Relaxed structures: TaAs

In TaAs, every Ta atom was replaced by Nb, Mo or W. Each began in the structure of TaAs, and the atoms and the lattice relaxed within its symmetry.

TaAs (I41md), relaxed in rev-vdW-DF2 (CP2K):
{"group": "I4_1md", "cell": {"a": 3.463, "c": 11.728}, "sites": [["As", "4a", 0, 0, 0.9176], ["Ta", "4a", 0, 0, 0.4998]]}

NbAs (I41md), relaxed in rev-vdW-DF2 (CP2K):
{"group": "I4_1md", "cell": {"a": 3.487, "c": 11.775}, "sites": [["As", "4a", 0, 0, 0.9179], ["Nb", "4a", 0, 0, 0.4995]]}

MoAs (I41md), relaxed in rev-vdW-DF2 (CP2K):
{"group": "I4_1md", "cell": {"a": 3.376, "c": 11.657}, "sites": [["As", "4a", 0, 0, 0.9176], ["Mo", "4a", 0, 0, 0.4998]]}

MoAs (I41md), held on the lattice of TaAs, relaxed in r2SCAN (VASP):
{"group": "I4_1md", "cell": {"a": 3.443, "c": 11.745}, "sites": [["As", "4a", 0, 0, 0.918], ["Mo", "4a", 0, 0, 0.4994]]}

MoAs (I41md), held on the lattice of TaAs, relaxed in PBEsol (VASP):
{"group": "I4_1md", "cell": {"a": 3.431, "c": 11.615}, "sites": [["As", "4a", 0, 0, 0.9181], ["Mo", "4a", 0, 0, 0.4993]]}

MoAs (I41md), held on the lattice of TaAs, relaxed in rev-vdW-DF2 (CP2K):
{"group": "I4_1md", "cell": {"a": 3.461, "c": 11.742}, "sites": [["As", "4a", 0, 0, 0.918], ["Mo", "4a", 0, 0, 0.4994]]}
